Relaxed structures: Ti2InN

One point defect at a time was put into Ti2InN: N vacancy; Ti vacancy; In-on-Ti antisite. The perfect cell has 32 atoms. Its lattice was held, and the atoms relaxed.

Ti2InN (P63/mmc), relaxed in LDA:
{"group": "P6_3/mmc", "cell": {"a": 3.028, "c": 13.737}, "sites": [["In", "2c", "1/3", "2/3", 0.25], ["N", "2a", 0, 0, 0], ["Ti", "4f", "1/3", "2/3", 0.5794]]}

A neutral N vacancy in Ti2InN (P63/mmc), 32-atom cell, relaxed in LDA:
{"group": "P-3m1", "cell": {"a": 6.056, "c": 13.737}, "sites": [["In", "2d", "1/3", "2/3", 0.7495], ["In", "6i", 0.1666, 0.3332, 0.2502], ["N", "1b", 0, 0, 0.5], ["N", "3e", 0, 0.5, 0], ["N", "3f", 0, 0.5, 0.5], ["Ti", "2d", "1/3", "2/3", 0.0784], ["Ti", "2d", "1/3", "2/3", 0.4219], ["Ti", "6i", 0.1667, 0.3335, 0.5788], ["Ti", "6i", 0.1714, 0.3428, 0.9206]]}

A neutral Ti vacancy in Ti2InN (P63/mmc), 32-atom cell, relaxed in LDA:
{"group": "P3m1", "cell": {"a": 6.056, "c": 13.737}, "sites": [["In", "1b", "1/3", "2/3", 0.7482], ["In", "1c", "2/3", "1/3", 0.2511], ["In", "3d", 0.1685, 0.3371, 0.253], ["In", "3d", 0.3303, 0.1652, 0.7493], ["N", "1a", 0, 0, 0.4965], ["N", "1a", 0, 0, 0.9993], ["N", "3d", 0.5001, 0.0002, 0], ["N", "3d", 0.5065, 0.0131, 0.5023], ["Ti", "1b", "1/3", "2/3", 0.0784], ["Ti", "1c", "2/3", "1/3", 0.5835], ["Ti", "1c", "2/3", "1/3", 0.9206], ["Ti", "3d", 0.1668, 0.3336, 0.9212], ["Ti", "3d", 0.1702, 0.3404, 0.5738], ["Ti", "3d", 0.333, 0.1665, 0.0782], ["Ti", "3d", 0.3379, 0.169, 0.4228]]}

A neutral In-on-Ti antisite in Ti2InN (P63/mmc), 32-atom cell, relaxed in LDA:
{"group": "P3m1", "cell": {"a": 6.056, "c": 13.737}, "sites": [["In", "1a", 0, 0, 0.3965], ["In", "1a", 0, 0, 0.7507], ["In", "1b", "1/3", "2/3", 0.2518], ["In", "3d", 0.3463, 0.1732, 0.2424], ["In", "3d", 0.5006, 0.0013, 0.7518], ["N", "1c", "2/3", "1/3", 0.5018], ["N", "1c", "2/3", "1/3", 0.9984], ["N", "3d", 0.1666, 0.3333, 0.9988], ["N", "3d", 0.1715, 0.343, 0.5081], ["Ti", "1a", 0, 0, 0.0783], ["Ti", "1b", "1/3", "2/3", 0.5859], ["Ti", "1b", "1/3", "2/3", 0.9196], ["Ti", "3d", 0.0019, 0.501, 0.0774], ["Ti", "3d", 0.002, 0.501, 0.4256], ["Ti", "3d", 0.3331, 0.1666, 0.9201], ["Ti", "3d", 0.3341, 0.167, 0.5815]]}
